Relaxed structures: WMoS3Se

In WMoS3Se, one S atom in 18 (site 2 of 3) was replaced by P or Br. All runs used one cell of 36 atoms, in which the atoms and the lattice relaxed.

WMoS3Se (P-3m1), relaxed in r2SCAN+D3(BJ):
{"group": "P-3m1", "cell": {"a": 3.199, "c": 25.107}, "sites": [["Mo", "2d", "1/3", "2/3", 0.8679], ["S", "2d", "1/3", "2/3", 0.1931], ["S", "2d", "1/3", "2/3", 0.5613], ["S", "2d", "1/3", "2/3", 0.6848], ["Se", "2d", "1/3", "2/3", 0.0643], ["W", "2d", "1/3", "2/3", 0.3769]]}

WMoS3Se (P-3m1), relaxed in rVV10:
{"group": "P-3m1", "cell": {"a": 3.247, "c": 25.286}, "sites": [["Mo", "2d", "1/3", "2/3", 0.8673], ["S", "2d", "1/3", "2/3", 0.1941], ["S", "2d", "1/3", "2/3", 0.5606], ["S", "2d", "1/3", "2/3", 0.6851], ["Se", "2d", "1/3", "2/3", 0.064], ["W", "2d", "1/3", "2/3", 0.3772]]}

WMoS3Se (P-3m1), relaxed in HSE06+D3(BJ):
{"group": "P-3m1", "cell": {"a": 3.144, "c": 24.146}, "sites": [["Mo", "2d", "1/3", "2/3", 0.8685], ["S", "2d", "1/3", "2/3", 0.1948], ["S", "2d", "1/3", "2/3", 0.5589], ["S", "2d", "1/3", "2/3", 0.6876], ["Se", "2d", "1/3", "2/3", 0.0613], ["W", "2d", "1/3", "2/3", 0.3768]]}

P substituting for S (site 2 of 3) in WMoS3Se (P-3m1), 1 in 18, relaxed in r2SCAN+D3(BJ):
{"group": "P31m", "cell": {"a": 5.553, "c": 24.855}, "sites": [["Mo", "1a", 0, 0, 0.1317], ["Mo", "2b", "1/3", "2/3", 0.1317], ["Mo", "3c", 0, 0.666, 0.8655], ["P", "1a", 0, 0, 0.8046], ["S", "1a", 0, 0, 0.3151], ["S", "1a", 0, 0, 0.4395], ["S", "2b", "1/3", "2/3", 0.3151], ["S", "2b", "1/3", "2/3", 0.4395], ["S", "2b", "1/3", "2/3", 0.8049], ["S", "3c", 0, 0.6662, 0.563], ["S", "3c", 0, 0.6667, 0.193], ["S", "3c", 0, 0.668, 0.6875], ["Se", "1a", 0, 0, 0.9336], ["Se", "2b", "1/3", "2/3", 0.9346], ["Se", "3c", 0, 0.6667, 0.0632], ["W", "1a", 0, 0, 0.6251], ["W", "2b", "1/3", "2/3", 0.6254], ["W", "3c", 0, 0.6667, 0.3773]]}

P substituting for S (site 2 of 3) in WMoS3Se (P-3m1), 1 in 18, relaxed in rVV10:
{"group": "P31m", "cell": {"a": 5.637, "c": 25.077}, "sites": [["Mo", "1a", 0, 0, 0.1324], ["Mo", "2b", "1/3", "2/3", 0.1324], ["Mo", "3c", 0, 0.6662, 0.8655], ["P", "1a", 0, 0, 0.8043], ["S", "1a", 0, 0, 0.3148], ["S", "1a", 0, 0, 0.44], ["S", "2b", "1/3", "2/3", 0.3148], ["S", "2b", "1/3", "2/3", 0.44], ["S", "2b", "1/3", "2/3", 0.8046], ["S", "3c", 0, 0.6663, 0.5617], ["S", "3c", 0, 0.6667, 0.1941], ["S", "3c", 0, 0.6679, 0.687], ["Se", "1a", 0, 0, 0.9344], ["Se", "2b", "1/3", "2/3", 0.9354], ["Se", "3c", 0, 0.6667, 0.0631], ["W", "1a", 0, 0, 0.6242], ["W", "2b", "1/3", "2/3", 0.6245], ["W", "3c", 0, 0.6667, 0.3774]]}

Br substituting for S (site 2 of 3) in WMoS3Se (P-3m1), 1 in 18, spin-polarized, relaxed in r2SCAN+D3(BJ):
{"group": "P31m", "cell": {"a": 5.546, "c": 25.255}, "sites": [["Br", "1a", 0, 0, 0.2004], ["Mo", "1a", 0, 0, 0.8667], ["Mo", "2b", "1/3", "2/3", 0.8668], ["Mo", "3c", 0, 0.3468, 0.1294], ["S", "1a", 0, 0, 0.5622], ["S", "1a", 0, 0, 0.6849], ["S", "2b", "1/3", "2/3", 0.1907], ["S", "2b", "1/3", "2/3", 0.5622], ["S", "2b", "1/3", "2/3", 0.6849], ["S", "3c", 0, 0.3332, 0.4404], ["S", "3c", 0, 0.3335, 0.8062], ["S", "3c", 0, 0.3341, 0.3177], ["Se", "1a", 0, 0, 0.0642], ["Se", "2b", "1/3", "2/3", 0.0603], ["Se", "3c", 0, 0.333, 0.9342], ["W", "1a", 0, 0, 0.379], ["W", "2b", "1/3", "2/3", 0.3791], ["W", "3c", 0, 0.3333, 0.6236]]}

Br substituting for S (site 2 of 3) in WMoS3Se (P-3m1), 1 in 18, spin-polarized, relaxed in rVV10:
{"group": "P31m", "cell": {"a": 5.627, "c": 25.433}, "sites": [["Br", "1a", 0, 0, 0.2021], ["Mo", "1a", 0, 0, 0.8662], ["Mo", "2b", "1/3", "2/3", 0.8663], ["Mo", "3c", 0, 0.3444, 0.1299], ["S", "1a", 0, 0, 0.5615], ["S", "1a", 0, 0, 0.6852], ["S", "2b", "1/3", "2/3", 0.1915], ["S", "2b", "1/3", "2/3", 0.5615], ["S", "2b", "1/3", "2/3", 0.6852], ["S", "3c", 0, 0.3331, 0.4412], ["S", "3c", 0, 0.3334, 0.8052], ["S", "3c", 0, 0.3343, 0.3174], ["Se", "1a", 0, 0, 0.0635], ["Se", "2b", "1/3", "2/3", 0.0599], ["Se", "3c", 0, 0.333, 0.9347], ["W", "1a", 0, 0, 0.3792], ["W", "2b", "1/3", "2/3", 0.3793], ["W", "3c", 0, 0.3333, 0.6233]]}
